Relaxed structures: In6GaBi2

The outermost plane of In on both faces of a (001) film of In6GaBi2 was replaced by Mg, Sn or Hg. The film has 9 atoms in its cell. They relaxed, at the in-plane lattice that an earlier step gave it.

A (001) film of In6GaBi2, about 8 Å thick (on the ordered crystal's own axes), relaxed in PBEsol:
9
Lattice="6.1619 -0.07 0 -2.3458 4.9085 0 0 0 19.1684" pbc="T T F"
In 3.529 1.687 6.956
In 0.545 3.275 6.956
Bi 0.129 0.062 7.358
In 2.007 0.959 9.584
Ga -1.044 2.516 9.584
In 2.067 4.003 9.584
Bi 0.129 0.062 11.81
In 3.529 1.687 12.213
In 0.545 3.275 12.213

A (001) film of In6GaBi2, about 8 Å thick (on the ordered crystal's own axes), relaxed in r2SCAN:
9
Lattice="6.1619 -0.07 0 -2.3458 4.9085 0 0 0 19.1684" pbc="T T F"
In 3.549 1.696 6.868
In 0.526 3.266 6.868
Bi 0.129 0.062 7.388
In 2.05 0.98 9.584
Ga -1.044 2.516 9.584
In 2.025 3.983 9.584
Bi 0.129 0.062 11.781
In 3.549 1.696 12.3
In 0.526 3.266 12.3

A (001) film of In6GaBi2, about 8 Å thick (on the ordered crystal's own axes), with Mg for the outermost In, relaxed in PBEsol:
9
Lattice="6.1619 -0.07 0 -2.3458 4.9085 0 0 0 18.2581" pbc="T T F"
Bi 0.129 0.062 6.646
Mg 3.573 1.707 6.818
Mg 0.502 3.255 6.818
In 1.805 0.862 9.129
Ga -1.044 2.516 9.129
In 2.27 4.1 9.129
Mg 3.573 1.707 11.44
Mg 0.502 3.255 11.44
Bi 0.129 0.062 11.612

A (001) film of In6GaBi2, about 8 Å thick (on the ordered crystal's own axes), with Mg for the outermost In, relaxed in r2SCAN:
9
Lattice="6.1619 -0.07 0 -2.3458 4.9085 0 0 0 18.2581" pbc="T T F"
Bi 0.129 0.062 6.611
Mg 3.581 1.711 6.838
Mg 0.494 3.251 6.838
In 1.794 0.858 9.129
Ga -1.044 2.516 9.129
In 2.28 4.105 9.129
Mg 3.581 1.711 11.42
Mg 0.494 3.251 11.42
Bi 0.129 0.062 11.647

A (001) film of In6GaBi2, about 8 Å thick (on the ordered crystal's own axes), with Sn for the outermost In, relaxed in PBEsol:
9
Lattice="6.1619 -0.07 0 -2.3458 4.9085 0 0 0 18.2581" pbc="T T F"
Bi 0.129 0.062 6.619
Sn 3.514 1.679 6.797
Sn 0.561 3.283 6.797
In 1.761 0.842 9.129
Ga -1.044 2.516 9.129
In 2.313 4.12 9.129
Sn 3.514 1.679 11.461
Sn 0.561 3.283 11.461
Bi 0.129 0.062 11.639

A (001) film of In6GaBi2, about 8 Å thick (on the ordered crystal's own axes), with Sn for the outermost In, relaxed in r2SCAN:
9
Lattice="6.1619 -0.07 0 -2.3458 4.9085 0 0 0 18.2581" pbc="T T F"
Bi 0.129 0.062 6.579
Sn 3.52 1.682 6.796
Sn 0.554 3.28 6.796
In 1.751 0.837 9.129
Ga -1.044 2.516 9.129
In 2.324 4.125 9.129
Sn 3.52 1.682 11.462
Sn 0.554 3.28 11.462
Bi 0.129 0.062 11.679

A (001) film of In6GaBi2, about 8 Å thick (on the ordered crystal's own axes), with Hg for the outermost In, relaxed in PBEsol:
9
Lattice="6.1619 -0.07 0 -2.3458 4.9085 0 0 0 18.2581" pbc="T T F"
Hg 3.514 1.679 6.602
Hg 0.56 3.283 6.602
Bi 0.129 0.062 6.714
In 1.862 0.89 9.129
Ga -1.044 2.516 9.129
In 2.213 4.072 9.129
Bi 0.129 0.062 11.544
Hg 3.514 1.679 11.656
Hg 0.56 3.283 11.656

A (001) film of In6GaBi2, about 8 Å thick (on the ordered crystal's own axes), with Hg for the outermost In, relaxed in r2SCAN:
9
Lattice="6.1619 -0.07 0 -2.3458 4.9085 0 0 0 18.2581" pbc="T T F"
Hg 3.512 1.678 6.423
Hg 0.563 3.284 6.423
Bi 0.129 0.062 6.715
In 1.897 0.906 9.129
Ga -1.044 2.516 9.129
In 2.178 4.056 9.129
Bi 0.129 0.062 11.543
Hg 3.512 1.678 11.835
Hg 0.563 3.284 11.835
